Relaxed structures: ThGeSe

One point defect at a time was put into ThGeSe: O interstitial; H interstitial. The perfect cell has 30 atoms. Its lattice was held, and the atoms relaxed.

A neutral O interstitial in ThGeSe (I4/mmm), 30-atom cell, relaxed in r2SCAN:
31
Lattice="-4.0617 -8.1234 0 8.1234 -4.0617 0 -6.0926 -2.0309 8.8184" pbc="T T T"
Ge 2.075 -8.21 0.05
Ge 4.403 -10.158 0.073
Ge 0.275 -10.142 0.077
Ge -2.059 -8.199 0.059
Ge 6.066 -8.07 0.051
Ge 4.369 -6.102 0.064
Ge 6.087 -4.06 0.074
Ge 2.05 -3.96 0.059
Ge 0.248 -2.025 0.068
O -0.169 -6.094 1.416
Th -4.044 -8.122 2.396
Th -0.001 -8.081 2.411
Th 4.085 -8.124 2.402
Th 0 -4.107 2.414
Th 4.093 -4.061 2.396
Se -2.009 -10.152 3.394
Se 2.053 -10.154 3.382
Se -2 -2.036 3.386
Se -2.128 -6.099 3.533
Se 2.136 -6.086 3.454
Se 0.05 -12.177 5.573
Se -4.063 -8.14 5.602
Se 0.02 -8.106 5.557
Se -4.05 -4.052 5.572
Se 0.026 -4.078 5.562
Th -6.085 -10.208 6.516
Th -2.005 -10.16 6.542
Th -6.088 -6.042 6.509
Th -2.013 -6.095 6.584
Th 2.053 -6.079 6.567
Ge -5.406 -8.123 8.574

A neutral O interstitial in ThGeSe (I4/mmm), 30-atom cell, relaxed in PBEsol:
31
Lattice="-4.0127 -8.0254 0 8.0254 -4.0127 0 -6.0191 -2.0064 8.6989" pbc="T T T"
Ge 2.078 -8.136 0.05
Ge 6.008 -7.961 0.047
Ge 0.21 -10.015 0.079
Ge 4.301 -10.033 0.07
Ge -2.007 -8.123 0.057
Ge 4.244 -6.032 0.064
Ge 6.041 -4.018 0.076
Ge 2.043 -3.889 0.062
Ge 0.174 -1.994 0.069
O -0.186 -6.023 1.407
Th -3.986 -8.022 2.397
Th 0.012 -7.986 2.411
Th 4.047 -8.025 2.403
Th 0.011 -4.055 2.408
Th 4.052 -4.014 2.395
Se -1.978 -10.03 3.339
Se 2.034 -10.03 3.327
Se -1.969 -2.01 3.33
Se 2.111 -6.012 3.407
Se -2.089 -6.025 3.486
Se 0.057 -12.033 5.504
Se -4.008 -8.036 5.527
Se 0.024 -8.005 5.491
Se -3.993 -4.007 5.5
Se 0.033 -4.028 5.494
Th -6.001 -10.086 6.395
Th -1.971 -10.036 6.415
Th -6.006 -5.966 6.39
Th 2.038 -6.006 6.448
Th -1.98 -6.02 6.472
Ge -5.352 -8.025 8.436

A neutral H interstitial in ThGeSe (I4/mmm), 30-atom cell, relaxed in r2SCAN:
31
Lattice="-4.0617 -8.1234 0 8.1234 -4.0617 0 -6.0926 -2.0309 8.8184" pbc="T T T"
Ge 0.182 -10.215 0.038
Ge 4.257 -10.217 0.042
Ge -2.096 -8.182 0.042
Ge 1.96 -8.219 0.036
Ge 0.241 -6.165 0.042
Ge 1.97 -4.1 0.037
Ge 0.229 -2.101 0.045
Ge -2.094 -4.177 0.054
Ge 6.021 -4.073 0.055
H 3.781 -6.157 1.307
Th -4.086 -8.196 2.379
Th -0.027 -8.18 2.375
Th 4.022 -8.217 2.406
Th -0.021 -4.129 2.373
Th 4.025 -4.1 2.411
Se -2.067 -2.099 3.35
Se -2.054 -10.217 3.358
Se 1.999 -10.221 3.37
Se -2.06 -6.158 3.352
Se 1.997 -6.158 3.383
Se -0.031 -12.257 5.543
Se -4.088 -8.187 5.536
Se -4.1 -4.121 5.537
Se -0.036 -4.128 5.529
Se -0.044 -8.191 5.557
Th -2.081 -10.257 6.488
Th -6.125 -10.213 6.52
Th -6.128 -6.161 6.534
Th 1.994 -6.164 6.538
Th -2.082 -6.123 6.484
Ge -1.583 -8.191 8.646

A neutral H interstitial in ThGeSe (I4/mmm), 30-atom cell, relaxed in PBEsol:
31
Lattice="-4.0127 -8.0254 0 8.0254 -4.0127 0 -6.0191 -2.0064 8.6989" pbc="T T T"
Ge 0.125 -10.089 0.036
Ge 4.156 -10.093 0.04
Ge -2.04 -8.084 0.041
Ge 1.968 -8.121 0.032
Ge 0.18 -6.095 0.038
Ge 1.972 -4.048 0.032
Ge 0.159 -2.075 0.043
Ge -2.039 -4.13 0.051
Ge 5.975 -4.02 0.052
H 3.628 -6.083 1.334
Th -4.024 -8.096 2.37
Th -0.011 -8.083 2.368
Th 3.993 -8.113 2.39
Th -0.006 -4.079 2.364
Th 3.993 -4.055 2.394
Se -2.017 -10.092 3.304
Se 1.989 -10.097 3.319
Se -2.022 -6.085 3.299
Se 1.984 -6.084 3.336
Se -2.029 -2.074 3.298
Se -0.017 -12.111 5.471
Se -4.026 -8.088 5.466
Se -0.033 -8.091 5.485
Se -4.039 -4.07 5.467
Se -0.022 -4.079 5.456
Th -6.036 -10.091 6.403
Th -2.037 -10.131 6.376
Th -6.041 -6.086 6.417
Th -2.041 -6.051 6.374
Th 1.982 -6.089 6.425
Ge -1.648 -8.092 8.54
